Relaxed structures: Mg4Au3Ga

In Mg4Au3Ga, every Au atom was replaced by Cu, Zn or Ag. Each began in the structure of Mg4Au3Ga, and the atoms and the lattice relaxed within its symmetry.

Mg4Au3Ga (P4/mmm), relaxed in r2SCAN (doubtful: the k-mesh, or the interpolation on it, may be too coarse):
{"group": "P4/mmm", "cell": {"a": 3.279, "c": 13.227}, "sites": [["Au", "1c", 0.5, 0.5, 0], ["Au", "2h", 0.5, 0.5, 0.2483], ["Ga", "1d", 0.5, 0.5, 0.5], ["Mg", "2g", 0, 0, 0.1234], ["Mg", "2g", 0, 0, 0.3679]]}

Mg4Au3Ga (P4/mmm), relaxed in PBEsol (doubtful: the k-mesh, or the interpolation on it, may be too coarse):
{"group": "P4/mmm", "cell": {"a": 3.271, "c": 13.167}, "sites": [["Au", "1c", 0.5, 0.5, 0], ["Au", "2h", 0.5, 0.5, 0.2479], ["Ga", "1d", 0.5, 0.5, 0.5], ["Mg", "2g", 0, 0, 0.1232], ["Mg", "2g", 0, 0, 0.3676]]}

Mg4Au3Ga (P4/mmm), relaxed in r2SCAN+SOC (doubtful: the k-mesh, or the interpolation on it, may be too coarse):
{"group": "P4/mmm", "cell": {"a": 3.269, "c": 13.217}, "sites": [["Au", "1c", 0.5, 0.5, 0], ["Au", "2h", 0.5, 0.5, 0.2479], ["Ga", "1d", 0.5, 0.5, 0.5], ["Mg", "2g", 0, 0, 0.123], ["Mg", "2g", 0, 0, 0.367]]}

Mg4Au3Ga (P4/mmm), relaxed in HSE06 (doubtful: the k-mesh, or the interpolation on it, may be too coarse):
{"group": "P4/mmm", "cell": {"a": 3.332, "c": 12.987}, "sites": [["Au", "1c", 0.5, 0.5, 0], ["Au", "2h", 0.5, 0.5, 0.2506], ["Ga", "1d", 0.5, 0.5, 0.5], ["Mg", "2g", 0, 0, 0.1239], ["Mg", "2g", 0, 0, 0.3698]]}

Mg4Cu3Ga (P4/mmm), relaxed in PBEsol (doubtful: the k-mesh, or the interpolation on it, may be too coarse):
{"group": "P4/mmm", "cell": {"a": 3.169, "c": 12.618}, "sites": [["Cu", "1c", 0.5, 0.5, 0], ["Cu", "2h", 0.5, 0.5, 0.2384], ["Ga", "1d", 0.5, 0.5, 0.5], ["Mg", "2g", 0, 0, 0.1197], ["Mg", "2g", 0, 0, 0.3594]]}

Mg4Cu3Ga (P4/mmm), relaxed in r2SCAN+SOC (doubtful: the k-mesh, or the interpolation on it, may be too coarse):
{"group": "P4/mmm", "cell": {"a": 3.178, "c": 12.632}, "sites": [["Cu", "1c", 0.5, 0.5, 0], ["Cu", "2h", 0.5, 0.5, 0.2391], ["Ga", "1d", 0.5, 0.5, 0.5], ["Mg", "2g", 0, 0, 0.1201], ["Mg", "2g", 0, 0, 0.3604]]}

Mg4Cu3Ga (P4/mmm), relaxed in HSE06 (doubtful: the k-mesh, or the interpolation on it, may be too coarse):
{"group": "P4/mmm", "cell": {"a": 3.147, "c": 13.42}, "sites": [["Cu", "1c", 0.5, 0.5, 0], ["Cu", "2h", 0.5, 0.5, 0.2326], ["Ga", "1d", 0.5, 0.5, 0.5], ["Mg", "2g", 0, 0, 0.1168], ["Mg", "2g", 0, 0, 0.3527]]}

Mg4Zn3Ga (P4/mmm), unstable to distortion according to a learned potential, relaxed in PBEsol (doubtful: the k-mesh, or the interpolation on it, may be too coarse):
{"group": "P4/mmm", "cell": {"a": 3.234, "c": 13.497}, "sites": [["Ga", "1d", 0.5, 0.5, 0.5], ["Mg", "2g", 0, 0, 0.1211], ["Mg", "2g", 0, 0, 0.367], ["Zn", "1c", 0.5, 0.5, 0], ["Zn", "2h", 0.5, 0.5, 0.2431]]}

Mg4Zn3Ga (P4/mmm), unstable to distortion according to a learned potential, relaxed in r2SCAN+SOC (doubtful: the k-mesh, or the interpolation on it, may be too coarse):
{"group": "P4/mmm", "cell": {"a": 3.242, "c": 13.482}, "sites": [["Ga", "1d", 0.5, 0.5, 0.5], ["Mg", "2g", 0, 0, 0.1213], ["Mg", "2g", 0, 0, 0.3673], ["Zn", "1c", 0.5, 0.5, 0], ["Zn", "2h", 0.5, 0.5, 0.2431]]}

Mg4Zn3Ga (P4/mmm), unstable to distortion according to a learned potential, relaxed in HSE06 (doubtful: the k-mesh, or the interpolation on it, may be too coarse):
{"group": "P4/mmm", "cell": {"a": 3.31, "c": 13.449}, "sites": [["Ga", "1d", 0.5, 0.5, 0.5], ["Mg", "2g", 0, 0, 0.1274], ["Mg", "2g", 0, 0, 0.3749], ["Zn", "1c", 0.5, 0.5, 0], ["Zn", "2h", 0.5, 0.5, 0.2515]]}

Mg4Ag3Ga (P4/mmm), relaxed in PBEsol:
{"group": "P4/mmm", "cell": {"a": 3.306, "c": 13.112}, "sites": [["Ag", "1c", 0.5, 0.5, 0], ["Ag", "2h", 0.5, 0.5, 0.2467], ["Ga", "1d", 0.5, 0.5, 0.5], ["Mg", "2g", 0, 0, 0.1231], ["Mg", "2g", 0, 0, 0.3695]]}

Mg4Ag3Ga (P4/mmm), relaxed in r2SCAN+SOC:
{"group": "P4/mmm", "cell": {"a": 3.32, "c": 13.176}, "sites": [["Ag", "1c", 0.5, 0.5, 0], ["Ag", "2h", 0.5, 0.5, 0.2474], ["Ga", "1d", 0.5, 0.5, 0.5], ["Mg", "2g", 0, 0, 0.1234], ["Mg", "2g", 0, 0, 0.3705]]}

Mg4Ag3Ga (P4/mmm), relaxed in HSE06 (doubtful: the k-mesh, or the interpolation on it, may be too coarse):
{"group": "P4/mmm", "cell": {"a": 3.373, "c": 13.056}, "sites": [["Ag", "1c", 0.5, 0.5, 0], ["Ag", "2h", 0.5, 0.5, 0.2513], ["Ga", "1d", 0.5, 0.5, 0.5], ["Mg", "2g", 0, 0, 0.1254], ["Mg", "2g", 0, 0, 0.3757]]}

Mg4Cu3Ga (P4/mmm), held on the lattice of Mg4Au3Ga, relaxed in r2SCAN:
{"group": "P4/mmm", "cell": {"a": 3.278, "c": 13.229}, "sites": [["Cu", "1c", 0.5, 0.5, 0], ["Cu", "2h", 0.5, 0.5, 0.2357], ["Ga", "1d", 0.5, 0.5, 0.5], ["Mg", "2g", 0, 0, 0.119], ["Mg", "2g", 0, 0, 0.358]]}

Mg4Cu3Ga (P4/mmm), held on the lattice of Mg4Au3Ga, relaxed in PBEsol:
{"group": "P4/mmm", "cell": {"a": 3.271, "c": 13.166}, "sites": [["Cu", "1c", 0.5, 0.5, 0], ["Cu", "2h", 0.5, 0.5, 0.2337], ["Ga", "1d", 0.5, 0.5, 0.5], ["Mg", "2g", 0, 0, 0.118], ["Mg", "2g", 0, 0, 0.3554]]}

Mg4Cu3Ga (P4/mmm), held on the lattice of Mg4Au3Ga, relaxed in r2SCAN+SOC:
{"group": "P4/mmm", "cell": {"a": 3.269, "c": 13.216}, "sites": [["Cu", "1c", 0.5, 0.5, 0], ["Cu", "2h", 0.5, 0.5, 0.2359], ["Ga", "1d", 0.5, 0.5, 0.5], ["Mg", "2g", 0, 0, 0.119], ["Mg", "2g", 0, 0, 0.3581]]}

Mg4Cu3Ga (P4/mmm), held on the lattice of Mg4Au3Ga, relaxed in HSE06 (doubtful: the k-mesh, or the interpolation on it, may be too coarse):
{"group": "P4/mmm", "cell": {"a": 3.333, "c": 12.974}, "sites": [["Cu", "1c", 0.5, 0.5, 0], ["Cu", "2h", 0.5, 0.5, 0.2358], ["Ga", "1d", 0.5, 0.5, 0.5], ["Mg", "2g", 0, 0, 0.1188], ["Mg", "2g", 0, 0, 0.3562]]}
